Relaxed structures: SnZnSeTe

One point defect at a time was put into a sheet of SnZnSeTe: Zn vacancy; Sn-on-Zn antisite; Se vacancy. The perfect cell has 36 atoms. Its lattice was held, and the atoms relaxed.

A sheet of SnZnSeTe, relaxed in r2SCAN:
36
Lattice="12.2865 0 0 -6.1432 10.6404 0 0 0 18.1685" pbc="T T F"
Te 0 2.365 6.532
Te 4.095 2.365 6.532
Te 8.191 2.365 6.532
Te -2.048 5.911 6.532
Te 2.048 5.911 6.532
Te 6.143 5.911 6.532
Te -4.095 9.458 6.532
Te 0 9.458 6.532
Te 4.095 9.458 6.532
Sn 2.048 1.182 8.209
Sn 6.143 1.182 8.209
Sn 10.239 1.182 8.209
Sn 0 4.729 8.209
Sn 4.095 4.729 8.209
Sn 8.191 4.729 8.209
Sn -2.048 8.276 8.209
Sn 2.048 8.276 8.209
Sn 6.143 8.276 8.209
Zn 2.048 1.182 11.125
Zn 6.143 1.182 11.125
Zn 10.239 1.182 11.125
Zn 0 4.729 11.125
Zn 4.095 4.729 11.125
Zn 8.191 4.729 11.125
Zn -2.048 8.276 11.125
Zn 2.048 8.276 11.125
Zn 6.143 8.276 11.125
Se 0 2.365 11.564
Se 4.095 2.365 11.564
Se 8.191 2.365 11.564
Se -2.048 5.911 11.564
Se 2.048 5.911 11.564
Se 6.143 5.911 11.564
Se -4.095 9.458 11.564
Se 0 9.458 11.564
Se 4.095 9.458 11.564

A sheet of SnZnSeTe, relaxed in PBEsol:
36
Lattice="12.166 0 0 -6.083 10.536 0 0 0 18.1685" pbc="T T F"
Te 0 2.341 6.559
Te 4.055 2.341 6.559
Te 8.111 2.341 6.559
Te -2.028 5.853 6.559
Te 2.028 5.853 6.559
Te 6.083 5.853 6.559
Te -4.055 9.365 6.559
Te 0 9.365 6.559
Te 4.055 9.365 6.559
Sn 2.028 1.171 8.247
Sn 6.083 1.171 8.247
Sn 10.138 1.171 8.247
Sn 0 4.683 8.247
Sn 4.055 4.683 8.247
Sn 8.111 4.683 8.247
Sn -2.028 8.195 8.247
Sn 2.028 8.195 8.247
Sn 6.083 8.195 8.247
Zn 2.028 1.171 11.066
Zn 6.083 1.171 11.066
Zn 10.138 1.171 11.066
Zn 0 4.683 11.066
Zn 4.055 4.683 11.066
Zn 8.111 4.683 11.066
Zn -2.028 8.195 11.066
Zn 2.028 8.195 11.066
Zn 6.083 8.195 11.066
Se 0 2.341 11.558
Se 4.055 2.341 11.558
Se 8.111 2.341 11.558
Se -2.028 5.853 11.558
Se 2.028 5.853 11.558
Se 6.083 5.853 11.558
Se -4.055 9.365 11.558
Se 0 9.365 11.558
Se 4.055 9.365 11.558

A neutral Zn vacancy in a sheet of SnZnSeTe, 36-atom cell, relaxed in r2SCAN:
35
Lattice="12.2865 0 0 -6.1432 10.6404 0 0 0 18.1685" pbc="T T F"
Te 8.191 2.384 6.445
Te -2.065 5.902 6.445
Te 6.16 5.902 6.445
Te 2.048 5.905 6.5
Te -0.005 9.461 6.5
Te 4.101 9.461 6.5
Te 0.189 2.256 6.946
Te 3.907 2.256 6.946
Te -4.095 9.676 6.946
Sn 8.191 4.729 8.142
Sn 6.195 1.183 8.156
Sn 10.186 1.183 8.156
Sn -0.027 4.774 8.156
Sn 4.122 4.774 8.156
Sn -2.022 8.23 8.156
Sn 6.118 8.23 8.156
Sn 2.048 8.276 8.178
Sn 2.048 1.182 9.802
Zn 6.201 1.164 10.925
Zn 10.181 1.164 10.925
Zn -0.013 4.788 10.925
Zn 4.108 4.788 10.925
Zn -2.003 8.235 10.925
Zn 6.098 8.235 10.925
Zn 8.191 4.729 11.086
Zn 2.048 8.276 11.108
Se 0.077 2.32 11.253
Se 4.018 2.32 11.253
Se -4.095 9.547 11.253
Se 8.191 2.37 11.616
Se -2.053 5.908 11.616
Se 2.048 5.899 11.552
Se 6.148 5.908 11.616
Se -0.011 9.464 11.552
Se 4.106 9.464 11.552

A neutral Zn vacancy in a sheet of SnZnSeTe, 36-atom cell, relaxed in PBEsol:
35
Lattice="12.166 0 0 -6.083 10.536 0 0 0 18.1685" pbc="T T F"
Te 8.111 2.378 6.455
Te -2.06 5.835 6.455
Te 6.115 5.835 6.455
Te 2.028 5.853 6.527
Te 0 9.365 6.527
Te 4.055 9.365 6.527
Te 0.226 2.211 6.988
Te 3.83 2.211 6.988
Te -4.055 9.626 6.988
Sn 6.153 1.17 8.195
Sn 10.069 1.17 8.195
Sn -0.035 4.743 8.195
Sn 4.09 4.743 8.195
Sn 8.111 4.683 8.191
Sn -1.993 8.135 8.195
Sn 6.048 8.135 8.195
Sn 2.028 8.195 8.22
Sn 2.028 1.171 9.538
Zn 6.112 1.184 10.933
Zn 10.109 1.184 10.933
Zn -0.026 4.702 10.933
Zn 4.082 4.702 10.933
Zn -2.024 8.162 10.933
Zn 6.08 8.162 10.933
Zn 8.111 4.683 11.064
Zn 2.028 8.195 11.055
Se 0.119 2.273 11.202
Se 3.937 2.273 11.202
Se -4.055 9.502 11.202
Se 2.028 5.834 11.508
Se -0.017 9.375 11.508
Se 4.072 9.375 11.508
Se 8.111 2.347 11.623
Se -2.033 5.85 11.623
Se 6.088 5.85 11.623

A neutral Sn-on-Zn antisite in a sheet of SnZnSeTe, 36-atom cell, relaxed in r2SCAN:
36
Lattice="12.2865 0 0 -6.1432 10.6404 0 0 0 18.1685" pbc="T T F"
Te -0.185 2.471 6.094
Te 4.28 2.471 6.094
Te -4.095 9.245 6.094
Te 2.048 5.9 6.63
Te -0.01 9.464 6.63
Te 4.106 9.464 6.63
Te 8.191 2.328 6.657
Te -2.016 5.93 6.657
Te 6.111 5.93 6.657
Sn 2.048 1.182 7.474
Sn 5.966 1.27 8.169
Sn 10.416 1.27 8.169
Sn 0.013 4.531 8.169
Sn 4.083 4.531 8.169
Sn -2.213 8.386 8.169
Sn 6.308 8.386 8.169
Sn 8.191 4.729 8.273
Sn 2.048 8.276 8.283
Sn 2.048 1.182 10.867
Zn 8.191 4.729 11.132
Zn 2.048 8.276 11.086
Zn 6.076 1.226 11.252
Zn 10.306 1.226 11.252
Zn -0.004 4.649 11.252
Zn 4.1 4.649 11.252
Zn -2.119 8.312 11.252
Zn 6.215 8.312 11.252
Se 8.191 2.351 11.439
Se -2.036 5.918 11.439
Se 6.131 5.918 11.439
Se 2.048 5.887 11.474
Se -0.021 9.471 11.474
Se 4.117 9.471 11.474
Se -0.06 2.399 12.116
Se 4.156 2.399 12.116
Se -4.095 9.389 12.116

A neutral Sn-on-Zn antisite in a sheet of SnZnSeTe, 36-atom cell, relaxed in PBEsol:
36
Lattice="12.166 0 0 -6.083 10.536 0 0 0 18.1685" pbc="T T F"
Te -0.229 2.474 6.141
Te 4.284 2.474 6.141
Te -4.055 9.101 6.141
Te 8.111 2.292 6.718
Te 2.028 5.828 6.688
Te -1.985 5.878 6.718
Te 6.04 5.878 6.718
Te -0.022 9.378 6.688
Te 4.077 9.378 6.688
Sn 2.028 1.171 7.478
Sn 5.899 1.262 8.237
Sn 10.322 1.262 8.237
Sn 0.013 4.478 8.237
Sn 4.043 4.478 8.237
Sn -2.199 8.308 8.237
Sn 6.254 8.308 8.237
Sn 8.111 4.683 8.334
Sn 2.028 8.195 8.339
Sn 2.028 1.171 10.782
Zn 6.003 1.222 11.133
Zn 10.218 1.222 11.133
Zn -0.005 4.588 11.133
Zn 4.06 4.588 11.133
Zn 8.111 4.683 11.114
Zn -2.112 8.238 11.133
Zn 2.028 8.195 11.073
Zn 6.167 8.238 11.133
Se 8.111 2.321 11.447
Se -2.01 5.864 11.447
Se 6.065 5.864 11.447
Se 2.028 5.822 11.458
Se -0.027 9.381 11.458
Se 4.082 9.381 11.458
Se -0.048 2.369 12.059
Se 4.103 2.369 12.059
Se -4.055 9.31 12.059

A neutral Se vacancy in a sheet of SnZnSeTe, 36-atom cell, relaxed in r2SCAN:
35
Lattice="12.2865 0 0 -6.1432 10.6404 0 0 0 18.1685" pbc="T T F"
Te 0 9.458 6.428
Te 0 2.365 6.481
Te 4.12 2.379 6.535
Te 8.166 2.379 6.535
Te -2.073 5.925 6.535
Te 2.073 5.925 6.535
Te -4.096 9.429 6.535
Te 4.096 9.429 6.535
Te 6.143 5.911 6.659
Sn 2.105 1.149 8.101
Sn 10.182 1.149 8.101
Sn 0 4.795 8.101
Sn 4.034 4.694 8.199
Sn 8.252 4.694 8.199
Sn 6.143 8.346 8.199
Sn 6.143 1.023 8.28
Sn -1.91 8.355 8.28
Sn 1.91 8.355 8.28
Zn 2.803 0.746 10.639
Zn 9.484 0.746 10.639
Zn 0 5.601 10.639
Zn 4.11 4.738 10.966
Zn 8.176 4.738 10.966
Zn 6.143 8.259 10.966
Zn 6.143 1.204 11.382
Zn -2.067 8.265 11.382
Zn 2.067 8.265 11.382
Se 6.143 5.911 11.555
Se 4.088 2.399 11.732
Se 8.198 2.399 11.732
Se -2.074 5.888 11.732
Se 2.074 5.888 11.732
Se -4.129 9.447 11.732
Se 4.129 9.447 11.732
Se 0 9.458 11.814

A neutral Se vacancy in a sheet of SnZnSeTe, 36-atom cell, relaxed in PBEsol:
35
Lattice="12.166 0 0 -6.083 10.536 0 0 0 18.1685" pbc="T T F"
Te 0 2.341 6.473
Te 4.1 2.351 6.529
Te 8.066 2.351 6.529
Te -2.059 5.887 6.529
Te 2.059 5.887 6.529
Te -4.042 9.322 6.529
Te 4.042 9.322 6.529
Te 0 9.365 6.619
Te 6.083 5.853 6.731
Sn 2.088 1.136 8.095
Sn 10.078 1.136 8.095
Sn 0 4.753 8.095
Sn 3.963 4.629 8.229
Sn 8.203 4.629 8.229
Sn 6.083 8.301 8.229
Sn 6.083 1.095 8.37
Sn -1.962 8.233 8.37
Sn 1.962 8.233 8.37
Zn 2.843 0.7 10.59
Zn 9.323 0.7 10.59
Zn 0 5.625 10.59
Zn 4.05 4.68 10.959
Zn 8.116 4.68 10.959
Zn 6.083 8.201 10.959
Zn 6.083 1.264 11.345
Zn -2.109 8.148 11.345
Zn 2.109 8.148 11.345
Se 0 9.365 11.329
Se 6.083 5.853 11.499
Se 4.018 2.377 11.775
Se 8.147 2.377 11.775
Se -2.04 5.804 11.775
Se 2.04 5.804 11.775
Se -4.105 9.379 11.775
Se 4.105 9.379 11.775
